SrSn5Te6 (C2/m)

This crystal was derived from MgSn5Te6 (C2/m) by replacing Mg by Sr.

Our DFT code relaxed the cell in PBEsol, with our DFT code's soft PAW datasets, plane waves to 420 eV, Gaussian smearing of 0.02 eV. That geometry also served for the hybrid HSE06 (our DFT code).

Computing times, on virtual CPUs of a shared AMD EPYC server
Method | k-points | One run
PBEsol (our DFT code) | 4×4×4 | 63 s on 1 CPU
r2SCAN (our DFT code) | 4×4×4 | 2 min on 1 CPU
mTASK (VASP) | 4×4×4 | not given
M06-SX (VASP) | 2×2×2 | not given
HSE06 (our DFT code) | 2×2×2 | 79 s on 1 CPU
One run is the wall time to compute the 12-atom cell from scratch, at fixed geometry with those k-points, plus any analysis of its bands, orbitals and charges, which differs between methods. Semilocal runs correct the energies, forces and stresses of HSE06 (our DFT code) for a coarse k-mesh, and a single run's time leaves them out.

Spin-orbit coupling is left out of the properties listed below, though the crystal holds Te. For the thermal conductivity, force constants were fitted to randomly displaced supercells, with k-meshes of their own, for the phonons' Boltzmann equation with three-phonon, four-phonon and isotope scattering. The crystal is perfect, ordered and at its 0 K volume, and conduction and scattering by electrons are left out. With PBEsol, half of about 90 measured crystals came within a fifth and nine in ten within a factor of 1.7, not counting the softest and most anharmonic, for which no value is given. Heat that tunnels between modes is added, by Wigner's formula. Where vibrations are sensitive to thermal motion, as here, PBEsol has typically come out a sixth too low. The HSE06 k-mesh is coarse, which can put its gap about 0.05 eV off.

The crystal is monoclinic (C2/m). Its primitive cell in POSCAR format:
SrSn5Te6
1.0
3.8964 -6.7442 0.0029
3.8964 6.7442 0.0029
-2.5979 0 7.3375
Sr Sn Te
1 5 6
Direct
0 0 0
0.5 0.5 0.5
0.6675 0.3325 0
0.3325 0.6675 0
0.8368 0.1632 0.5
0.1632 0.8368 0.5
0.2586 0.2586 0.7488
0.7414 0.7414 0.2512
0.0853 0.427 0.2553
0.9147 0.573 0.7447
0.573 0.9147 0.7447
0.427 0.0853 0.2553

At 0 K, PBEsol finds no imaginary vibration at the zone centre, though r2SCAN in our DFT code finds it unstable, with imaginary vibration at the zone centre (down to 39i cm⁻¹).

Property | PBEsol | HSE06
Band gap (eV) | 0.31 | 0.65
Formation energy (eV/atom) | −0.508 | n/a
Volume per atom (Å³) | 32.14 | n/a
Mean lattice thermal conductivity at 300 K (W/(m K)) | 1.79 | n/a

In PBEsol the gap is direct; the valence edge is mainly Te p and Sn s; the conduction edge is mainly Sn p.